Relaxed structures: Fe2B

Biaxial strain was applied to Fe2B in the (001) plane. Positive strain is tensile. The atoms and the rest of the lattice relaxed, so that the only stress is the imposed one.

Fe2B (I4/mcm), -2.4% biaxial strain in the (001) plane, spin-polarized, relaxed in PBEsol (VASP):
{"group": "I4/mcm", "cell": {"a": 4.868, "c": 4.23}, "sites": [["B", "4a", 0, 0, 0.25], ["Fe", "8h", 0.1657, 0.3343, 0.5]]}

Fe2B (I4/mcm), -2.4% biaxial strain in the (001) plane, spin-polarized, relaxed in r2SCAN+rVV10 (VASP) (doubtful):
{"group": "I4/mcm", "cell": {"a": 4.957, "c": 4.32}, "sites": [["B", "4a", 0, 0, 0.25], ["Fe", "8h", 0.1673, 0.3327, 0.5]]}

Fe2B (I4/mcm), -1.2% biaxial strain in the (001) plane, spin-polarized, relaxed in PBEsol (VASP):
{"group": "I4/mcm", "cell": {"a": 4.928, "c": 4.192}, "sites": [["B", "4a", 0, 0, 0.25], ["Fe", "8h", 0.1654, 0.3346, 0.5]]}

Fe2B (I4/mcm), -1.2% biaxial strain in the (001) plane, spin-polarized, relaxed in r2SCAN+rVV10 (VASP) (doubtful):
{"group": "I4/mcm", "cell": {"a": 5.018, "c": 4.278}, "sites": [["B", "4a", 0, 0, 0.25], ["Fe", "8h", 0.167, 0.333, 0.5]]}

Fe2B (I4/mcm), +1.2% biaxial strain in the (001) plane, spin-polarized, relaxed in PBEsol (VASP):
{"group": "I4/mcm", "cell": {"a": 5.047, "c": 4.128}, "sites": [["B", "4a", 0, 0, 0.25], ["Fe", "8h", 0.1651, 0.3349, 0.5]]}

Fe2B (I4/mcm), +1.2% biaxial strain in the (001) plane, spin-polarized, relaxed in r2SCAN+rVV10 (VASP) (doubtful):
{"group": "I4/mcm", "cell": {"a": 5.14, "c": 4.182}, "sites": [["B", "4a", 0, 0, 0.25], ["Fe", "8h", 0.1674, 0.3326, 0]]}

Fe2B (I4/mcm), +2.4% biaxial strain in the (001) plane, spin-polarized, relaxed in PBEsol (VASP):
{"group": "I4/mcm", "cell": {"a": 5.107, "c": 4.1}, "sites": [["B", "4a", 0, 0, 0.25], ["Fe", "8h", 0.1649, 0.3351, 0]]}

Fe2B (I4/mcm), +2.4% biaxial strain in the (001) plane, spin-polarized, relaxed in r2SCAN+rVV10 (VASP) (doubtful):
{"group": "I4/mcm", "cell": {"a": 5.201, "c": 4.137}, "sites": [["B", "4a", 0, 0, 0.25], ["Fe", "8h", 0.1672, 0.3328, 0]]}

Fe2B (I4/mcm), +2.4% biaxial strain in the (001) plane, other dimensions held, spin-polarized, relaxed in PBEsol (VASP):
{"group": "I4/mcm", "cell": {"a": 5.107, "c": 4.159}, "sites": [["B", "4a", 0, 0, 0.25], ["Fe", "8h", 0.1657, 0.3343, 0]]}

Fe2B (I4/mcm), +2.4% biaxial strain in the (001) plane, other dimensions held, spin-polarized, relaxed in r2SCAN+rVV10 (VASP) (doubtful):
{"group": "I4/mcm", "cell": {"a": 5.201, "c": 4.23}, "sites": [["B", "4a", 0, 0, 0.25], ["Fe", "8h", 0.168, 0.332, 0]]}
